Trigonal InBiNP from first principles

InBiNP was built from InGaNP (R3m; itself made from GaP by substitution) by replacing Ga by Bi.

The geometry is from PBEsol (VASP, 520 eV cutoff) under symmetry constraints. Values from the machine-learned potential SevenNet-l3i5 follow a separate relaxation.

Computing times, on virtual CPUs of a shared server
Method | k-points | One run
PBEsol (VASP) | 11×11×11 | 2.7 min on 1 CPU
r2SCAN+rVV10 (VASP) | 11×11×11 | 12 min on 2 CPUs
SevenNet-l3i5 | n/a | under 1 s on 1 CPU
One run is the wall time to compute the 4-atom cell from scratch, at fixed geometry with those k-points, plus any analysis of its bands, orbitals and charges, which differs between methods.

The cell's proportions changed by 27% as it relaxed. A machine-learned potential finds that this structure, once disturbed, distorts and gains at least 39 meV per atom. The formation energy's elemental references include orthorhombic P.

The crystal is trigonal, R3m (No. 160, hexagonal axes), with a = 3.676 Å, c = 22.870 Å. Its sites are N 3a (0, 0, 0.6390); P 3a (0, 0, 0.1097); Bi 3a (0, 0, 0.5112); In 3a (0, 0, 0.9901). In has 3 N at 2.16 and 1 P at 2.74 Å; Bi has 3 P at 2.63 Å.

Property | Method and value
Formation energy (eV/atom) | PBEsol gives 0.348, SevenNet-l3i5 gives 0.305
Volume per atom (Å³) | PBEsol gives 22.31, SevenNet-l3i5 gives 22.89
Bulk modulus (GPa) | SevenNet-l3i5 gives 83

It has no band gap in PBEsol.

At 0 K, SevenNet-l3i5 finds no imaginary vibration in a supercell of 16 atoms. In PBEsol it is unstable against its elements.